Orthorhombic CaInAuAl from first principles

This crystal was modelled from CaMgAuAl (Cmc21) by replacing Mg by In.

We optimised the atoms and lattice with plane-wave r2SCAN in our DFT code, keeping the symmetry. For comparison we relaxed it with PBEsol (our DFT code).

Computing times, on virtual CPUs of a shared AMD EPYC server
Method | k-points | One run
r2SCAN (our DFT code) | 10×10×5 | 2.4 min on 1 CPU
PBEsol (our DFT code) | 10×10×5 | 1.8 min on 1 CPU
r2SCAN-L (VASP) | 10×10×5 | not given
r2SCAN+SOC (our DFT code) | 10×10×5 | 2.8 min on 2 CPUs
HSE06 (our DFT code) | 8×8×4 | 1.7 min on 6 CPUs
HSEsol (our DFT code) | 8×8×4 | 1.8 min on 6 CPUs
One run is the wall time to compute the 8-atom cell from scratch, at fixed geometry with those k-points, plus any analysis of its bands, orbitals and charges, which differs between methods.

The resistivity is only the part that phonons cause in a perfect, ordered crystal, by the Boltzmann equation with harmonic phonons and no thermal expansion. In tests, half of 74 compounds measured 1.1 to 2 times r2SCAN's value, or 1.2 to 2.1 times PBEsol's, in part from their defects. A quarter measured more, carbides often several times as much, and a few about a third less than was computed. Spin-orbit coupling is left out, and can matter with Au: in tests with Ta, W, Re, Ir and Pt, leaving it out put the resistivity 4 to 36% low. The mean over directions is the inverse of the mean conductivity, and is near a polycrystal's value.

The crystal is orthorhombic (Cmc21). Its primitive cell in extended XYZ format, in Å:
8
Lattice="2.2435 -5.3003 0 2.2435 5.3003 0 0 0 7.2901" pbc="T T T"
In 2.244 -1.283 1.36
In 2.244 1.283 5.005
Al 2.244 -1.61 5.786
Al 2.244 1.61 2.141
Ca 2.244 -4.493 0.012
Ca 2.244 4.493 3.657
Au 2.244 -3.07 3.508
Au 2.244 3.07 7.153

Property | Method and value
Formation energy (eV/atom) | r2SCAN gives −0.617, PBEsol gives −0.580
Volume per atom (Å³) | r2SCAN gives 21.67, PBEsol gives 21.21
Resistivity from phonons at 300 K (mean over directions), in μΩ cm | r2SCAN gives 16.0, PBEsol gives 15.7
Bulk modulus (GPa) | PBEsol gives 72

It has no band gap in r2SCAN. It has none in HSE06 or HSEsol either.

At 0 K, r2SCAN finds no imaginary vibration in a supercell of 144 atoms.